Orthorhombic Pd3In2 from first principles

Pd3In2 was derived from Au3In2 (P-3m1) by relaxing it anew from a structure of space group Fddd, then replacing Au by Pd.

The geometry is from r2SCAN (VASP, 500 eV cutoff) under symmetry constraints. Values from PBEsol (VASP) and the machine-learned potential SevenNet-l3i5 follow a separate relaxation.

Computing times, on virtual CPUs of a shared Intel Xeon server
Method | k-points | One run
r2SCAN (VASP) | 8×8×8 | 2.5 min on 16 CPUs
PBEsol (VASP) | 8×8×8 | 2.3 min on 4 CPUs
SevenNet-l3i5 | n/a | under 1 s on 1 CPU
One run is the wall time to compute the 10-atom cell from scratch, at fixed geometry with those k-points, plus any analysis of its bands, orbitals and charges, which differs between methods.

The cell's proportions changed by 41% as it relaxed. A machine-learned potential finds that this structure, once disturbed, distorts and gains at least 97 meV per atom. The density of states is a broadened average over interpolated bands, and can be 20% or more from the value at the Fermi level itself.

{"space_group": "Fddd (No. 70, origin choice 1)", "abc_angstrom": [3.004, 9.366, 25], "angles": [90, 90, 90], "sites": [["In", "16g", 0, 0, 0.3063], ["Pd", "8b", 0, 0, 0.5], ["Pd", "16g", 0, 0, 0.0985]]}

Property | Method and value
Formation energy (eV/atom) | r2SCAN gives −0.383, PBEsol gives −0.348, SevenNet-l3i5 gives −0.364
Volume per atom (Å³) | r2SCAN gives 17.58, PBEsol gives 17.11, SevenNet-l3i5 gives 18.20
Density of states at E_F (states/eV per atom) | r2SCAN gives 0.34, PBEsol gives 0.38

It has no band gap in r2SCAN, and the states at the Fermi level are mainly Pd d.

At 0 K, SevenNet-l3i5 finds it unstable, with imaginary vibration at the zone centre (down to 47i cm⁻¹).